Relaxed structures: HfTi7Si8

In HfTi7Si8, one Ti atom in 14 (site 7 of 7) was replaced by V, Zr or Nb. All runs used one cell of 32 atoms, in which the atoms and the lattice relaxed.

V substituting for Ti (site 7 of 7) in HfTi7Si8 (Pm), 1 in 14, relaxed in r2SCAN:
32
Lattice="-5.0119 3.6458 0.0055 5.0119 3.6458 -0.0055 0.0145 3.6458 -13.0624" pbc="T T T"
Si -1.756 5.469 -12.805
Si -1.758 9.114 -12.807
Ti 0.669 5.469 -11.951
Ti 0.668 9.114 -11.954
Ti -1.839 7.291 -10.992
Ti 3.173 7.292 -10.997
Si 0.768 3.645 -10.124
Si 0.768 7.292 -10.124
Si -0.715 5.469 -9.599
Si -0.715 9.114 -9.601
Ti -3.136 5.469 -8.621
Ti 1.874 5.469 -8.635
Hf -0.649 3.646 -7.664
Hf -0.649 7.291 -7.664
Si 1.782 3.654 -6.738
Si 1.782 7.283 -6.738
Si -1.796 5.469 -6.121
Si 3.177 5.469 -6.142
Ti -4.389 5.469 -5.34
V 0.631 5.469 -5.347
Ti -1.871 3.64 -4.359
Ti 3.141 3.652 -4.365
Si 0.715 3.663 -3.566
Si 0.715 7.274 -3.566
Si -0.705 1.823 -2.962
Si -0.712 5.469 -2.972
Ti -3.142 5.469 -2.141
Ti 1.877 5.469 -2.14
Ti -0.633 3.649 -1.16
Ti 4.379 3.642 -1.165
Si -3.217 3.646 -0.316
Si 1.795 3.646 -0.322

V substituting for Ti (site 7 of 7) in HfTi7Si8 (Pm), 1 in 14, relaxed in PBE:
32
Lattice="-5.0323 3.6617 0.0055 5.0323 3.6617 -0.0055 0.0145 3.6617 -13.1247" pbc="T T T"
Si -1.758 5.493 -12.865
Si -1.76 9.154 -12.868
Ti 0.673 5.493 -12.007
Ti 0.672 9.154 -12.01
Ti 3.187 7.324 -11.053
Ti -1.845 7.323 -11.048
Si 0.778 3.661 -10.174
Si 0.778 7.324 -10.174
Si -0.725 5.493 -9.647
Si -0.725 9.154 -9.649
Ti -3.149 5.493 -8.661
Ti 1.881 5.493 -8.675
Hf -0.653 3.662 -7.704
Hf -0.653 7.324 -7.704
Si 1.786 3.67 -6.771
Si 1.786 7.315 -6.771
Si 3.197 5.493 -6.167
Si -1.795 5.493 -6.146
Ti -4.406 5.493 -5.365
V 0.635 5.493 -5.371
Ti -1.877 3.656 -4.379
Ti 3.155 3.667 -4.384
Si 0.723 3.679 -3.583
Si 0.723 7.306 -3.583
Si -0.715 1.831 -2.973
Si -0.722 5.493 -2.982
Ti -3.158 5.493 -2.15
Ti 1.882 5.493 -2.149
Ti -0.637 3.665 -1.166
Ti 4.395 3.659 -1.171
Si -3.236 3.662 -0.319
Si 1.796 3.661 -0.324

Zr substituting for Ti (site 7 of 7) in HfTi7Si8 (Pm), 1 in 14, relaxed in r2SCAN:
32
Lattice="-5.0485 3.6595 0.0175 5.0485 3.6595 -0.0175 0.0459 3.6595 -13.1948" pbc="T T T"
Si -1.751 5.489 -12.911
Si -1.749 9.149 -12.909
Ti 0.698 5.489 -12.078
Ti 0.699 9.149 -12.076
Ti -1.826 7.319 -11.096
Ti 3.223 7.319 -11.113
Si 0.797 3.662 -10.252
Si 0.797 7.317 -10.252
Si -0.683 5.489 -9.717
Si -0.682 9.149 -9.717
Ti -3.12 5.489 -8.768
Ti 1.929 5.489 -8.77
Hf -0.62 3.657 -7.791
Hf -0.62 7.322 -7.791
Si 1.843 3.641 -6.903
Si 1.843 7.337 -6.903
Si -1.844 5.489 -6.246
Si 3.279 5.489 -6.246
Ti -4.386 5.489 -5.376
Zr 0.652 5.489 -5.395
Ti -1.885 3.667 -4.4
Ti 3.164 3.652 -4.417
Si 0.725 3.627 -3.509
Si 0.725 7.351 -3.509
Si -0.746 1.83 -2.963
Si -0.734 5.489 -2.938
Ti -3.169 5.489 -2.09
Ti 1.871 5.489 -2.12
Ti -0.648 3.654 -1.129
Ti 4.401 3.665 -1.146
Si -3.247 3.658 -0.283
Si 1.801 3.661 -0.3

Zr substituting for Ti (site 7 of 7) in HfTi7Si8 (Pm), 1 in 14, relaxed in PBE:
32
Lattice="-5.0682 3.674 0.0172 5.0682 3.674 -0.0172 0.045 3.674 -13.253" pbc="T T T"
Si -1.753 5.511 -12.968
Si -1.75 9.185 -12.966
Ti 0.701 5.511 -12.13
Ti 0.702 9.185 -12.128
Ti 3.235 7.348 -11.165
Ti -1.833 7.348 -11.148
Si 0.806 3.676 -10.298
Si 0.806 7.346 -10.298
Si -0.694 5.511 -9.76
Si -0.693 9.185 -9.76
Ti -3.134 5.511 -8.805
Ti 1.934 5.511 -8.806
Hf -0.625 3.672 -7.825
Hf -0.625 7.35 -7.825
Si 1.845 3.656 -6.933
Si 1.845 7.366 -6.933
Si -1.847 5.511 -6.268
Si 3.296 5.511 -6.266
Ti -4.402 5.511 -5.401
Zr 0.656 5.511 -5.418
Ti -1.892 3.682 -4.419
Ti 3.176 3.666 -4.436
Si 0.733 3.641 -3.528
Si 0.733 7.381 -3.528
Si -0.755 1.837 -2.976
Si -0.742 5.511 -2.952
Ti -3.182 5.511 -2.099
Ti 1.876 5.511 -2.13
Ti 4.416 3.679 -1.154
Ti -0.652 3.669 -1.136
Si -3.267 3.672 -0.287
Si 1.801 3.675 -0.304

Nb substituting for Ti (site 7 of 7) in HfTi7Si8 (Pm), 1 in 14, relaxed in r2SCAN:
32
Lattice="-5.0293 3.6539 0.0106 5.0293 3.6539 -0.0106 0.0278 3.6539 -13.1185" pbc="T T T"
Si -1.756 9.135 -12.85
Si -1.756 5.481 -12.847
Ti 0.68 5.481 -12.007
Ti 0.68 9.135 -12.006
Ti -1.835 7.308 -11.036
Ti 3.194 7.308 -11.047
Si 0.779 3.656 -10.182
Si 0.779 7.306 -10.182
Si -0.704 5.481 -9.651
Si -0.701 9.135 -9.652
Ti -3.131 5.481 -8.687
Ti 1.897 5.481 -8.692
Hf -0.633 3.654 -7.717
Hf -0.633 7.307 -7.717
Si 1.818 3.644 -6.82
Si 1.818 7.318 -6.82
Si -1.826 5.481 -6.176
Si 3.225 5.481 -6.191
Ti -4.389 5.481 -5.353
Nb 0.638 5.481 -5.37
Ti -1.879 3.654 -4.378
Ti 3.151 3.654 -4.388
Si 0.719 3.642 -3.528
Si 0.719 7.319 -3.528
Si -0.728 1.827 -2.96
Si -0.722 5.481 -2.947
Ti -3.153 5.481 -2.119
Ti 1.874 5.481 -2.133
Ti 4.39 3.656 -1.155
Ti -0.64 3.652 -1.144
Si -3.231 3.653 -0.301
Si 1.799 3.655 -0.312

Nb substituting for Ti (site 7 of 7) in HfTi7Si8 (Pm), 1 in 14, relaxed in PBE:
32
Lattice="-5.0493 3.6694 0.0104 5.0493 3.6694 -0.0104 0.0273 3.6694 -13.1779" pbc="T T T"
Si -1.757 5.504 -12.905
Si -1.757 9.174 -12.908
Ti 0.684 5.504 -12.06
Ti 0.683 9.174 -12.059
Ti -1.842 7.339 -11.09
Ti 3.208 7.339 -11.1
Si 0.789 3.671 -10.228
Si 0.789 7.337 -10.228
Si -0.714 5.504 -9.696
Si -0.711 9.174 -9.697
Ti -3.144 5.504 -8.725
Ti 1.903 5.504 -8.729
Hf -0.638 3.67 -7.754
Hf -0.638 7.338 -7.754
Si 1.821 3.659 -6.852
Si 1.821 7.349 -6.852
Si -1.828 5.504 -6.2
Si 3.243 5.504 -6.214
Ti -4.405 5.504 -5.377
Nb 0.642 5.504 -5.392
Ti -1.885 3.67 -4.397
Ti 3.164 3.669 -4.407
Si 0.728 3.658 -3.545
Si 0.728 7.351 -3.545
Si -0.737 1.835 -2.972
Si -0.73 5.504 -2.959
Ti -3.167 5.504 -2.128
Ti 1.879 5.504 -2.142
Ti -0.644 3.667 -1.151
Ti 4.405 3.672 -1.161
Si -3.25 3.668 -0.305
Si 1.799 3.67 -0.315
